Relaxed structures: Ru5Pt4

A uniaxial stress strained Ru5Pt4 along [110]. Positive strain is tensile. Indices refer to the conventional cell of the ordered crystal (I4/mmm). On the cubic axes of the simpler crystal in which Ru and Pt aren't told apart, [110] is of the type <100>. The atoms and the rest of the lattice relaxed, so that the only stress is the imposed one.

Ru5Pt4 (I4/mmm), relaxed in PBEsol (our DFT code):
{"group": "I4/mmm", "cell": {"a": 8.137, "c": 3.819}, "sites": [["Pt", "8i", 0, 0.325, 0], ["Ru", "2a", 0, 0, 0], ["Ru", "8h", 0.1613, 0.1613, 0.5]]}

Ru5Pt4 (I4/mmm), relaxed in vdW-DF3-opt1 (Quantum ESPRESSO):
{"group": "I4/mmm", "cell": {"a": 8.168, "c": 3.833}, "sites": [["Pt", "8i", 0, 0.3249, 0], ["Ru", "2a", 0, 0, 0], ["Ru", "8h", 0.1611, 0.1611, 0.5]]}

Ru5Pt4 (I4/mmm), relaxed in r2SCAN+SOC (our DFT code):
{"group": "I4/mmm", "cell": {"a": 8.179, "c": 3.834}, "sites": [["Pt", "8i", 0, 0.3249, 0], ["Ru", "2a", 0, 0, 0], ["Ru", "8h", 0.1611, 0.1611, 0.5]]}

Ru5Pt4 (I4/mmm), relaxed in HSE06 (our DFT code):
{"group": "I4/mmm", "cell": {"a": 8.143, "c": 3.805}, "sites": [["Pt", "8i", 0, 0.3243, 0], ["Ru", "2a", 0, 0, 0], ["Ru", "8h", 0.1611, 0.1611, 0.5]]}

Ru5Pt4 (I4/mmm), relaxed in rev-vdW-DF2 (CP2K):
{"group": "I4/mmm", "cell": {"a": 8.207, "c": 3.851}, "sites": [["Pt", "8i", 0, 0.3252, 0], ["Ru", "2a", 0, 0, 0], ["Ru", "8h", 0.1613, 0.1613, 0.5]]}

Ru5Pt4 (I4/mmm), +1% uniaxial strain along [110], relaxed in r2SCAN (our DFT code):
{"group": "Fmmm", "cell": {"a": 3.825, "b": 11.535, "c": 11.685}, "sites": [["Pt", "16m", 0, 0.1624, 0.1622], ["Ru", "4a", 0, 0, 0], ["Ru", "8h", 0, 0.1608, 0.5], ["Ru", "8i", 0, 0, 0.3392]]}

Ru5Pt4 (I4/mmm), +1% uniaxial strain along [110], relaxed in PBEsol (our DFT code):
{"group": "Fmmm", "cell": {"a": 3.808, "b": 11.473, "c": 11.623}, "sites": [["Pt", "16m", 0, 0.1626, 0.1623], ["Ru", "4a", 0, 0, 0], ["Ru", "8h", 0, 0.1613, 0.5], ["Ru", "8i", 0, 0, 0.3387]]}

Ru5Pt4 (I4/mmm), +1% uniaxial strain along [110], relaxed in HSE06 (our DFT code):
{"group": "Fmmm", "cell": {"a": 3.794, "b": 11.484, "c": 11.63}, "sites": [["Pt", "16m", 0, 0.1622, 0.1619], ["Ru", "4a", 0, 0, 0], ["Ru", "8h", 0, 0.161, 0.5], ["Ru", "8i", 0, 0, 0.3389]]}

Ru5Pt4 (I4/mmm), +2% uniaxial strain along [110], relaxed in r2SCAN (our DFT code):
{"group": "Fmmm", "cell": {"a": 3.814, "b": 11.503, "c": 11.801}, "sites": [["Pt", "16m", 0, 0.1625, 0.162], ["Ru", "4a", 0, 0, 0], ["Ru", "8h", 0, 0.1608, 0.5], ["Ru", "8i", 0, 0, 0.3392]]}

Ru5Pt4 (I4/mmm), +2% uniaxial strain along [110], relaxed in PBEsol (our DFT code):
{"group": "Fmmm", "cell": {"a": 3.797, "b": 11.44, "c": 11.738}, "sites": [["Pt", "16m", 0, 0.1626, 0.1622], ["Ru", "4a", 0, 0, 0], ["Ru", "8h", 0, 0.1612, 0.5], ["Ru", "8i", 0, 0, 0.3387]]}

Ru5Pt4 (I4/mmm), +2% uniaxial strain along [110], relaxed in HSE06 (our DFT code):
{"group": "Fmmm", "cell": {"a": 3.785, "b": 11.454, "c": 11.746}, "sites": [["Pt", "16m", 0, 0.1623, 0.1617], ["Ru", "4a", 0, 0, 0], ["Ru", "8h", 0, 0.161, 0.5], ["Ru", "8i", 0, 0, 0.339]]}

Ru5Pt4 (I4/mmm), +3% uniaxial strain along [110], relaxed in r2SCAN (our DFT code):
{"group": "Fmmm", "cell": {"a": 3.805, "b": 11.473, "c": 11.917}, "sites": [["Pt", "16m", 0, 0.1625, 0.1618], ["Ru", "4a", 0, 0, 0], ["Ru", "8h", 0, 0.1608, 0.5], ["Ru", "8i", 0, 0, 0.3394]]}

Ru5Pt4 (I4/mmm), +3% uniaxial strain along [110], relaxed in PBEsol (our DFT code):
{"group": "Fmmm", "cell": {"a": 3.788, "b": 11.409, "c": 11.853}, "sites": [["Pt", "16m", 0, 0.1626, 0.162], ["Ru", "4a", 0, 0, 0], ["Ru", "8h", 0, 0.1612, 0.5], ["Ru", "8i", 0, 0, 0.3388]]}

Ru5Pt4 (I4/mmm), +3% uniaxial strain along [110], relaxed in vdW-DF3-opt1 (Quantum ESPRESSO):
{"group": "Fmmm", "cell": {"a": 3.801, "b": 11.452, "c": 11.897}, "sites": [["Pt", "16m", 0, 0.1626, 0.1619], ["Ru", "4a", 0, 0, 0], ["Ru", "8h", 0, 0.1611, 0.5], ["Ru", "8i", 0, 0, 0.339]]}

Ru5Pt4 (I4/mmm), +3% uniaxial strain along [110], relaxed in r2SCAN+SOC (our DFT code):
{"group": "Fmmm", "cell": {"a": 3.803, "b": 11.469, "c": 11.915}, "sites": [["Pt", "16m", 0, 0.1626, 0.1619], ["Ru", "4a", 0, 0, 0], ["Ru", "8h", 0, 0.161, 0.5], ["Ru", "8i", 0, 0, 0.339]]}

Ru5Pt4 (I4/mmm), +3% uniaxial strain along [110], relaxed in HSE06 (our DFT code):
{"group": "Fmmm", "cell": {"a": 3.776, "b": 11.425, "c": 11.861}, "sites": [["Pt", "16m", 0, 0.1623, 0.1615], ["Ru", "4a", 0, 0, 0], ["Ru", "8h", 0, 0.1609, 0.5], ["Ru", "8i", 0, 0, 0.3392]]}

Ru5Pt4 (I4/mmm), +3% uniaxial strain along [110], relaxed in rev-vdW-DF2 (CP2K):
{"group": "Fmmm", "cell": {"a": 3.82, "b": 11.508, "c": 11.954}, "sites": [["Pt", "16m", 0, 0.1627, 0.1621], ["Ru", "4a", 0, 0, 0], ["Ru", "8h", 0, 0.1612, 0.5], ["Ru", "8i", 0, 0, 0.3388]]}

Ru5Pt4 (I4/mmm), +3% uniaxial strain along [110], other dimensions held, relaxed in r2SCAN (our DFT code):
{"group": "Fmmm", "cell": {"a": 3.836, "b": 11.57, "c": 11.917}, "sites": [["Pt", "16m", 0, 0.1623, 0.1617], ["Ru", "4a", 0, 0, 0], ["Ru", "8h", 0, 0.1604, 0.5], ["Ru", "8i", 0, 0, 0.3399]]}

Ru5Pt4 (I4/mmm), +3% uniaxial strain along [110], other dimensions held, relaxed in PBEsol (our DFT code):
{"group": "Fmmm", "cell": {"a": 3.819, "b": 11.508, "c": 11.853}, "sites": [["Pt", "16m", 0, 0.1624, 0.1619], ["Ru", "4a", 0, 0, 0], ["Ru", "8h", 0, 0.1608, 0.5], ["Ru", "8i", 0, 0, 0.3393]]}

Ru5Pt4 (I4/mmm), +3% uniaxial strain along [110], other dimensions held, relaxed in HSE06 (our DFT code):
{"group": "Fmmm", "cell": {"a": 3.805, "b": 11.515, "c": 11.861}, "sites": [["Pt", "16m", 0, 0.1621, 0.1614], ["Ru", "4a", 0, 0, 0], ["Ru", "8h", 0, 0.1606, 0.5], ["Ru", "8i", 0, 0, 0.3395]]}
